Relaxed structures: NiBiTe

Films of NiBiTe with (11-20) faces were cut to different thicknesses. Each has the bulk's composition, and bare surfaces. Indices refer to the conventional cell of the ordered crystal (P3m1). The in-plane lattice was held at the bulk's, and all atoms relaxed.

NiBiTe (P3m1), relaxed in PBEsol:
{"group": "P3m1", "cell": {"a": 3.897, "c": 5.241}, "sites": [["Bi", "1a", 0, 0, 0.9936], ["Ni", "1b", "1/3", "2/3", 0.2653], ["Te", "1c", "2/3", "1/3", 0.4823]]}

The (11-20) surface of NiBiTe (P3m1), 4.0 Å film, relaxed in r2SCAN:
6
Lattice="5.4201 0 0 0 6.8169 0 0 0 14.9941" pbc="T T F"
Te 2.603 6.249 6.32
Bi 0.288 2.84 6.776
Ni 3.931 1.136 7.497
Ni 3.931 4.545 7.497
Bi 0.288 6.249 8.218
Te 2.603 2.84 8.674

The (11-20) surface of NiBiTe (P3m1), 4.0 Å film, relaxed in PBEsol:
6
Lattice="5.2411 0 0 0 6.7492 0 0 0 14.9941" pbc="T T F"
Te 2.628 6.187 6.066
Bi 0.297 2.812 6.988
Ni 3.672 1.125 7.497
Ni 3.672 4.499 7.497
Bi 0.297 6.187 8.006
Te 2.628 2.812 8.929

The (11-20) surface of NiBiTe (P3m1), 8.0 Å film, relaxed in r2SCAN:
12
Lattice="5.4201 0 0 0 6.8169 0 0 0 18.9823" pbc="T T F"
Te 3.176 5.61 6.317
Bi 5.221 3.395 6.669
Ni 3.933 1.094 6.797
Te 2.742 2.363 8.49
Ni 3.967 4.603 8.622
Bi 0.027 6.795 8.563
Ni 3.967 1.195 10.36
Bi 0.027 3.386 10.42
Te 2.742 5.772 10.492
Ni 3.933 4.502 12.185
Bi 5.221 6.803 12.313
Te 3.176 2.201 12.665

The (11-20) surface of NiBiTe (P3m1), 8.0 Å film, relaxed in PBEsol:
12
Lattice="5.2411 0 0 0 6.7492 0 0 0 18.9823" pbc="T T F"
Te 2.978 5.557 6.412
Bi 5.122 3.366 6.699
Ni 3.82 1.086 6.784
Te 2.622 2.335 8.479
Ni 3.816 4.556 8.63
Bi 0.079 6.722 8.554
Ni 3.816 1.181 10.352
Bi 0.079 3.348 10.429
Te 2.622 5.71 10.504
Ni 3.82 4.46 12.198
Bi 5.122 6.74 12.284
Te 2.978 2.183 12.57

The (11-20) surface of NiBiTe (P3m1), 12.0 Å film, relaxed in r2SCAN:
18
Lattice="5.4201 0 0 0 6.8169 0 0 0 22.9706" pbc="T T F"
Te 3.27 5.591 6.263
Bi 5.265 3.356 6.666
Ni 3.973 1.067 6.805
Te 2.777 2.347 8.478
Ni 3.998 4.58 8.603
Bi 5.416 6.791 8.65
Ni 3.915 1.186 10.479
Te 2.77 5.705 10.485
Bi 5.346 3.46 10.555
Bi 5.346 0.052 12.415
Te 2.77 2.296 12.485
Ni 3.915 4.594 12.491
Bi 5.416 3.383 14.321
Ni 3.998 1.172 14.367
Te 2.777 5.756 14.493
Ni 3.973 4.475 16.166
Bi 5.265 6.765 16.305
Te 3.27 2.183 16.707

The (11-20) surface of NiBiTe (P3m1), 12.0 Å film, relaxed in PBEsol:
18
Lattice="5.2411 0 0 0 6.7492 0 0 0 22.9706" pbc="T T F"
Te 3.057 5.541 6.378
Bi 5.16 3.328 6.714
Ni 3.844 1.065 6.82
Te 2.645 2.318 8.51
Ni 3.847 4.541 8.621
Bi 0.061 6.73 8.648
Ni 3.783 1.165 10.477
Bi 5.228 3.422 10.547
Te 2.651 5.635 10.512
Bi 5.228 0.048 12.423
Te 2.651 2.261 12.458
Ni 3.783 4.539 12.493
Ni 3.847 1.166 14.35
Bi 0.061 3.356 14.323
Te 2.645 5.692 14.461
Ni 3.844 4.44 16.151
Bi 5.16 6.702 16.257
Te 3.057 2.166 16.592

The (11-20) surface of NiBiTe (P3m1), 16.0 Å film, relaxed in r2SCAN:
24
Lattice="5.4201 0 0 0 6.8169 0 0 0 26.9588" pbc="T T F"
Te 3.319 5.594 6.285
Bi 5.339 3.368 6.683
Ni 4.042 1.075 6.808
Te 2.816 2.342 8.471
Ni 4.041 4.575 8.608
Bi 0.033 6.799 8.672
Ni 3.915 1.167 10.478
Te 2.788 5.684 10.473
Bi 5.356 3.438 10.583
Bi 5.265 0.028 12.49
Te 2.755 2.268 12.466
Ni 3.884 4.562 12.488
Ni 3.884 1.153 14.471
Bi 5.265 3.436 14.469
Te 2.755 5.677 14.493
Bi 5.356 0.03 16.376
Te 2.788 2.276 16.486
Ni 3.915 4.576 16.481
Bi 0.033 3.39 18.287
Ni 4.041 1.167 18.35
Te 2.816 5.751 18.488
Ni 4.042 4.484 20.151
Bi 5.339 6.777 20.276
Te 3.319 2.185 20.674

The (11-20) surface of NiBiTe (P3m1), 16.0 Å film, relaxed in PBEsol:
24
Lattice="5.2411 0 0 0 6.7492 0 0 0 26.9588" pbc="T T F"
Te 3.076 5.551 6.431
Bi 5.2 3.341 6.748
Ni 3.876 1.078 6.87
Te 2.656 2.328 8.545
Ni 3.876 4.538 8.655
Bi 0.093 6.726 8.676
Ni 3.79 1.147 10.496
Te 2.67 5.626 10.539
Bi 0.005 3.394 10.584
Bi 5.184 0.018 12.489
Te 2.662 2.242 12.479
Ni 3.785 4.505 12.507
Ni 3.785 1.131 14.452
Bi 5.184 3.393 14.469
Te 2.662 5.617 14.48
Bi 0.005 0.02 16.375
Te 2.67 2.251 16.419
Ni 3.79 4.522 16.462
Ni 3.876 1.163 18.304
Bi 0.093 3.352 18.283
Te 2.656 5.702 18.414
Ni 3.876 4.453 20.089
Bi 5.2 6.716 20.211
Te 3.076 2.176 20.528
